Relaxed structures: Ru2SnSeS2

Biaxial strain was applied to Ru2SnSeS2 in the (010) plane. Positive strain is tensile. Indices refer to the conventional cell of the ordered crystal (Pc). The atoms and the rest of the lattice relaxed, so that the only stress is the imposed one.

Ru2SnSeS2 (Pc), -1% biaxial strain in the (010) plane, relaxed in PBE (VASP):
{"group": "Pc", "cell": {"a": 6.161, "b": 6.126, "c": 6.143, "beta": 112.21}, "sites": [["Ru", "2a", 0.295, 0.253, 0.7966], ["Ru", "2a", 0.7015, 0.2269, 0.1983], ["S", "2a", 0.3632, 0.3901, 0.177], ["S", "2a", 0.6525, 0.1181, 0.8222], ["Se", "2a", 0.1385, 0.1167, 0.3731], ["Sn", "2a", 0.8493, 0.3853, 0.6329]]}

Ru2SnSeS2 (Pc), +1% biaxial strain in the (010) plane, relaxed in PBE (VASP):
{"group": "Pc", "cell": {"a": 6.285, "b": 6.063, "c": 6.268, "beta": 112.21}, "sites": [["Ru", "2a", 0.2958, 0.2528, 0.7978], ["Ru", "2a", 0.699, 0.227, 0.1977], ["S", "2a", 0.3657, 0.3912, 0.1732], ["S", "2a", 0.6502, 0.1198, 0.8251], ["Se", "2a", 0.138, 0.1161, 0.375], ["Sn", "2a", 0.8512, 0.382, 0.6313]]}

Ru2SnSeS2 (Pc), +2% biaxial strain in the (010) plane, relaxed in PBE (VASP):
{"group": "Pc", "cell": {"a": 6.348, "b": 6.032, "c": 6.33, "beta": 112.21}, "sites": [["Ru", "2a", 0.2963, 0.2526, 0.7984], ["Ru", "2a", 0.6975, 0.227, 0.1974], ["S", "2a", 0.3668, 0.3919, 0.171], ["S", "2a", 0.6492, 0.1206, 0.8267], ["Se", "2a", 0.138, 0.1157, 0.376], ["Sn", "2a", 0.8522, 0.3805, 0.6305]]}

Ru2SnSeS2 (Pc), +2% biaxial strain in the (010) plane, other dimensions held, relaxed in PBE (VASP):
{"group": "Pc", "cell": {"a": 6.348, "b": 6.094, "c": 6.33, "beta": 112.21}, "sites": [["Ru", "2a", 0.2966, 0.2529, 0.7981], ["Ru", "2a", 0.6976, 0.2274, 0.1976], ["S", "2a", 0.3673, 0.3925, 0.1707], ["S", "2a", 0.6492, 0.1196, 0.8264], ["Se", "2a", 0.1378, 0.1152, 0.3763], ["Sn", "2a", 0.8515, 0.3812, 0.6309]]}
